Relaxed structures: InSnBi

The outermost plane of In on both faces of a (100) film of InSnBi was replaced by Au, Hg or Tl. The film has 15 atoms in its cell. They relaxed, at the in-plane lattice that an earlier step gave it.

A (100) film of InSnBi, about 9 Å thick, relaxed in PBEsol:
15
Lattice="3.5808 0 0 0 12.9052 0 0 0 20.1606" pbc="T T F"
In 1.79 6.572 6.439
Bi 1.79 2.095 6.786
Sn 1.79 10.908 6.802
Sn 0 4.43 7.976
Bi 0 8.637 8.198
In 0 0.038 8.455
Bi 1.79 2.509 10.08
In 1.79 6.312 10.08
Sn 1.79 10.73 10.08
In 0 0.038 11.705
Bi 0 8.637 11.963
Sn 0 4.43 12.184
Bi 1.79 2.095 13.375
Sn 1.79 10.908 13.358
In 1.79 6.572 13.721

A (100) film of InSnBi, about 9 Å thick, with Au for the outermost In, relaxed in PBEsol:
15
Lattice="3.5808 0 0 0 12.9052 0 0 0 20.2797" pbc="T T F"
Sn 1.79 11.332 6.581
Bi 1.79 1.755 7.051
Au 1.79 6.511 7.342
Bi 0 8.794 7.642
Sn 0 4.451 7.656
In 0 12.638 8.728
Bi 1.79 3.12 10.14
In 1.79 6.616 10.14
Sn 1.79 10.02 10.14
In 0 12.638 11.552
Sn 0 4.451 12.624
Bi 0 8.794 12.637
Au 1.79 6.511 12.938
Bi 1.79 1.755 13.229
Sn 1.79 11.332 13.699

A (100) film of InSnBi, about 9 Å thick, with Hg for the outermost In, relaxed in PBEsol:
15
Lattice="3.5808 0 0 0 12.9052 0 0 0 20.2797" pbc="T T F"
Sn 1.79 11.166 6.704
Bi 1.79 1.975 6.853
Hg 1.79 6.45 6.894
Bi 0 8.807 7.873
Sn 0 4.314 7.978
In 0 12.855 8.63
Bi 1.79 2.534 10.14
In 1.79 6.618 10.14
Sn 1.79 10.435 10.14
In 0 12.855 11.649
Sn 0 4.314 12.301
Bi 0 8.807 12.407
Bi 1.79 1.975 13.427
Hg 1.79 6.45 13.386
Sn 1.79 11.166 13.575

A (100) film of InSnBi, about 9 Å thick, with Tl for the outermost In, relaxed in PBEsol:
15
Lattice="3.5808 0 0 0 12.9052 0 0 0 20.2797" pbc="T T F"
Tl 1.79 6.537 6.014
Sn 1.79 10.956 6.834
Bi 1.79 2.07 6.889
Sn 0 4.507 7.979
Bi 0 8.563 8.036
In 0 0.016 8.611
Bi 1.79 2.748 10.14
In 1.79 6.417 10.14
Sn 1.79 10.448 10.14
In 0 0.016 11.668
Bi 0 8.563 12.243
Sn 0 4.507 12.3
Bi 1.79 2.07 13.39
Sn 1.79 10.956 13.446
Tl 1.79 6.537 14.266
